Crystal record: LiBiSeTe (Pmn21)

The starting structure is that of GeSe (Pnma), with half of the Se replaced by Te and Ge replaced by equal parts of Li and Bi in one ordered arrangement.

The geometry is from PBEsol (VASP, 520 eV cutoff) under symmetry constraints. Single-point runs followed with the hybrid HSE06@PBE (GPAW) and r2SCAN (VASP).

Computing times, on virtual CPUs of a shared AMD EPYC server
Method | k-points | One run
PBEsol (VASP) | 6×2×6 | not given
r2SCAN (VASP) | 6×2×6 | not given
HSE06@PBE (GPAW) | 3×1×3 | 37 s on 2 CPUs
One run is the wall time to compute the 8-atom cell from scratch, at fixed geometry with those k-points, plus any analysis of its bands, orbitals and charges, which differs between methods.

Spin-orbit coupling is left out of the properties listed below, though the crystal holds Bi and Te.

Band gap (eV): PBEsol gives 0.75, HSE06@PBE gives 1.20, r2SCAN gives 0.94
Formation energy (eV/atom): PBEsol gives −0.544
Volume per atom (Å³): PBEsol gives 26.80
Bulk modulus (GPa): PBEsol gives 30
Harmonic-mean electron mass (m_e): PBEsol gives 0.288
Harmonic-mean hole mass (m_e): PBEsol gives 0.58
Shear modulus (GPa): PBEsol gives 15
Debye temperature from elasticity (K): PBEsol gives 167
Highest TO phonon at Γ (cm⁻¹): PBEsol gives 421

In PBEsol the gap is indirect; the valence edge is mainly Te p and Se p; the conduction edge is mainly Bi p. The machine-learned potential PET-OMat-S has no result, as it relaxes the crystal to another structure.

At 0 K, PBEsol finds no imaginary vibration at the zone centre.

The crystal is orthorhombic, Pmn21 (No. 31), with a = 4.462 Å, b = 11.512 Å, c = 4.174 Å. Its sites are Li 2a (0, 0.5190, 0.388); Se 2a (0, 0.3823, 0.897); Te 2a (0, 0.9034, 0.400); Bi 2a (0, 0.1906, 0.314). Li has 4 Se at 2.50 to 2.64 Å; Bi has 2 Se at 2.81 to 3.28 and 3 Te at 3.02 to 3.33 Å.